Relaxed structures: Sn3S4Se2

A uniaxial stress strained Sn3S4Se2 along [010]. Positive strain is tensile. Indices refer to the conventional cell of the ordered crystal (C2/m). On the hexagonal axes of the simpler crystal in which S and Se aren't told apart, [010] is of the type <11-20>. The atoms and the rest of the lattice relaxed, so that the only stress is the imposed one.

Sn3S4Se2 (C2/m), relaxed in rVV10 (our DFT code):
{"group": "C2/m", "cell": {"a": 13.689, "b": 3.809, "c": 8.821, "beta": 103.04}, "sites": [["S", "4i", 0.032, 0.5, 0.3082], ["S", "4i", 0.1932, 0, 0.6362], ["Se", "4i", 0.1461, 0, 0.0158], ["Sn", "2b", 0, 0.5, 0], ["Sn", "4i", 0.1684, 0, 0.3355]]}

Sn3S4Se2 (C2/m), relaxed in HSE06+D3(BJ) (our DFT code):
{"group": "C2/m", "cell": {"a": 13.392, "b": 3.678, "c": 8.608, "beta": 104.0}, "sites": [["S", "4i", 0.032, 0.5, 0.3069], ["S", "4i", 0.1945, 0, 0.636], ["Se", "4i", 0.1451, 0, 0.0179], ["Sn", "2b", 0, 0.5, 0], ["Sn", "4i", 0.168, 0, 0.3352]]}

Sn3S4Se2 (C2/m), relaxed in LDA (CP2K):
{"group": "C2/m", "cell": {"a": 13.252, "b": 3.696, "c": 8.55, "beta": 102.89}, "sites": [["S", "4i", 0.0313, 0.5, 0.309], ["S", "4i", 0.1918, 0, 0.637], ["Se", "4i", 0.1467, 0, 0.0146], ["Sn", "2b", 0, 0.5, 0], ["Sn", "4i", 0.1689, 0, 0.3343]]}

Sn3S4Se2 (C2/m), -1.5% uniaxial strain along [010], relaxed in r2SCAN+D3(BJ) (our DFT code):
{"group": "C2/m", "cell": {"a": 13.92, "b": 3.661, "c": 8.843, "beta": 105.62}, "sites": [["S", "4i", 0.0349, 0.5, 0.3042], ["S", "4i", 0.197, 0, 0.6334], ["Se", "4i", 0.1422, 0, 0.0206], ["Sn", "2b", 0, 0.5, 0], ["Sn", "4i", 0.1684, 0, 0.335]]}

Sn3S4Se2 (C2/m), -1.5% uniaxial strain along [010], relaxed in rVV10 (our DFT code):
{"group": "C2/m", "cell": {"a": 13.775, "b": 3.752, "c": 8.856, "beta": 103.18}, "sites": [["S", "4i", 0.0322, 0.5, 0.3081], ["S", "4i", 0.1934, 0, 0.6362], ["Se", "4i", 0.146, 0, 0.016], ["Sn", "2b", 0, 0.5, 0], ["Sn", "4i", 0.1684, 0, 0.3354]]}

Sn3S4Se2 (C2/m), -1.5% uniaxial strain along [010], relaxed in HSE06+D3(BJ) (our DFT code):
{"group": "C2/m", "cell": {"a": 13.468, "b": 3.623, "c": 8.628, "beta": 104.02}, "sites": [["S", "4i", 0.0321, 0.5, 0.307], ["S", "4i", 0.1944, 0, 0.6361], ["Se", "4i", 0.1451, 0, 0.0177], ["Sn", "2b", 0, 0.5, 0], ["Sn", "4i", 0.1682, 0, 0.335]]}

Sn3S4Se2 (C2/m), -1.5% uniaxial strain along [010], relaxed in LDA (CP2K):
{"group": "C2/m", "cell": {"a": 13.35, "b": 3.64, "c": 8.585, "beta": 103.12}, "sites": [["S", "4i", 0.0315, 0.5, 0.3087], ["S", "4i", 0.1921, 0, 0.6368], ["Se", "4i", 0.1465, 0, 0.015], ["Sn", "2b", 0, 0.5, 0], ["Sn", "4i", 0.1689, 0, 0.3342]]}

Sn3S4Se2 (C2/m), -3% uniaxial strain along [010], relaxed in r2SCAN+D3(BJ) (our DFT code):
{"group": "C2/m", "cell": {"a": 13.986, "b": 3.605, "c": 8.86, "beta": 105.56}, "sites": [["S", "4i", 0.035, 0.5, 0.3043], ["S", "4i", 0.1968, 0, 0.6335], ["Se", "4i", 0.1423, 0, 0.0202], ["Sn", "2b", 0, 0.5, 0], ["Sn", "4i", 0.1685, 0, 0.3348]]}

Sn3S4Se2 (C2/m), -3% uniaxial strain along [010], relaxed in rVV10 (our DFT code):
{"group": "C2/m", "cell": {"a": 13.862, "b": 3.695, "c": 8.887, "beta": 103.31}, "sites": [["S", "4i", 0.0324, 0.5, 0.308], ["S", "4i", 0.1936, 0, 0.6361], ["Se", "4i", 0.1459, 0, 0.0161], ["Sn", "2b", 0, 0.5, 0], ["Sn", "4i", 0.1686, 0, 0.3352]]}

Sn3S4Se2 (C2/m), -3% uniaxial strain along [010], relaxed in HSE06+D3(BJ) (our DFT code):
{"group": "C2/m", "cell": {"a": 13.547, "b": 3.568, "c": 8.643, "beta": 104.02}, "sites": [["S", "4i", 0.0322, 0.5, 0.3071], ["S", "4i", 0.1944, 0, 0.6363], ["Se", "4i", 0.1451, 0, 0.0175], ["Sn", "2b", 0, 0.5, 0], ["Sn", "4i", 0.1683, 0, 0.3349]]}

Sn3S4Se2 (C2/m), -3% uniaxial strain along [010], relaxed in LDA (CP2K):
{"group": "C2/m", "cell": {"a": 13.443, "b": 3.585, "c": 8.616, "beta": 103.3}, "sites": [["S", "4i", 0.0317, 0.5, 0.3084], ["S", "4i", 0.1922, 0, 0.6366], ["Se", "4i", 0.1463, 0, 0.0153], ["Sn", "2b", 0, 0.5, 0], ["Sn", "4i", 0.169, 0, 0.334]]}

Sn3S4Se2 (C2/m), -4.5% uniaxial strain along [010], relaxed in r2SCAN+D3(BJ) (our DFT code):
{"group": "C2/m", "cell": {"a": 14.057, "b": 3.549, "c": 8.877, "beta": 105.56}, "sites": [["S", "4i", 0.035, 0.5, 0.3044], ["S", "4i", 0.1967, 0, 0.6335], ["Se", "4i", 0.1424, 0, 0.0201], ["Sn", "2b", 0, 0.5, 0], ["Sn", "4i", 0.1687, 0, 0.3346]]}

Sn3S4Se2 (C2/m), -4.5% uniaxial strain along [010], relaxed in rVV10 (our DFT code):
{"group": "C2/m", "cell": {"a": 13.949, "b": 3.637, "c": 8.911, "beta": 103.39}, "sites": [["S", "4i", 0.0325, 0.5, 0.3079], ["S", "4i", 0.1936, 0, 0.6361], ["Se", "4i", 0.1458, 0, 0.0161], ["Sn", "2b", 0, 0.5, 0], ["Sn", "4i", 0.1687, 0, 0.3351]]}

Sn3S4Se2 (C2/m), -4.5% uniaxial strain along [010], relaxed in HSE06+D3(BJ) (our DFT code):
{"group": "C2/m", "cell": {"a": 13.616, "b": 3.513, "c": 8.658, "beta": 104.01}, "sites": [["S", "4i", 0.0321, 0.5, 0.3071], ["S", "4i", 0.1941, 0, 0.6362], ["Se", "4i", 0.1454, 0, 0.0173], ["Sn", "2b", 0, 0.5, 0], ["Sn", "4i", 0.1684, 0, 0.3346]]}

Sn3S4Se2 (C2/m), -4.5% uniaxial strain along [010], relaxed in LDA (CP2K):
{"group": "C2/m", "cell": {"a": 13.537, "b": 3.529, "c": 8.639, "beta": 103.45}, "sites": [["S", "4i", 0.0318, 0.5, 0.3082], ["S", "4i", 0.1923, 0, 0.6364], ["Se", "4i", 0.1463, 0, 0.0154], ["Sn", "2b", 0, 0.5, 0], ["Sn", "4i", 0.1691, 0, 0.3339]]}

Sn3S4Se2 (C2/m), -4.5% uniaxial strain along [010], other dimensions held, relaxed in r2SCAN+D3(BJ) (our DFT code):
{"group": "C2/m", "cell": {"a": 13.846, "b": 3.549, "c": 8.813, "beta": 105.55}, "sites": [["S", "4i", 0.0332, 0.5, 0.3047], ["S", "4i", 0.195, 0, 0.6338], ["Se", "4i", 0.1441, 0, 0.0199], ["Sn", "2b", 0, 0.5, 0], ["Sn", "4i", 0.1686, 0, 0.3346]]}

Sn3S4Se2 (C2/m), -4.5% uniaxial strain along [010], other dimensions held, relaxed in rVV10 (our DFT code):
{"group": "C2/m", "cell": {"a": 13.689, "b": 3.637, "c": 8.822, "beta": 103.04}, "sites": [["S", "4i", 0.0303, 0.5, 0.3089], ["S", "4i", 0.1917, 0, 0.6369], ["Se", "4i", 0.1477, 0, 0.0154], ["Sn", "2b", 0, 0.5, 0], ["Sn", "4i", 0.1685, 0, 0.3352]]}

Sn3S4Se2 (C2/m), -4.5% uniaxial strain along [010], other dimensions held, relaxed in HSE06+D3(BJ) (our DFT code):
{"group": "C2/m", "cell": {"a": 13.395, "b": 3.513, "c": 8.608, "beta": 104.02}, "sites": [["S", "4i", 0.0301, 0.5, 0.3072], ["S", "4i", 0.1923, 0, 0.6363], ["Se", "4i", 0.1471, 0, 0.0174], ["Sn", "2b", 0, 0.5, 0], ["Sn", "4i", 0.1683, 0, 0.3347]]}

Sn3S4Se2 (C2/m), -4.5% uniaxial strain along [010], other dimensions held, relaxed in LDA (CP2K):
{"group": "C2/m", "cell": {"a": 13.257, "b": 3.529, "c": 8.548, "beta": 102.88}, "sites": [["S", "4i", 0.0294, 0.5, 0.3095], ["S", "4i", 0.1901, 0, 0.6375], ["Se", "4i", 0.1484, 0, 0.0144], ["Sn", "2b", 0, 0.5, 0], ["Sn", "4i", 0.169, 0, 0.334]]}
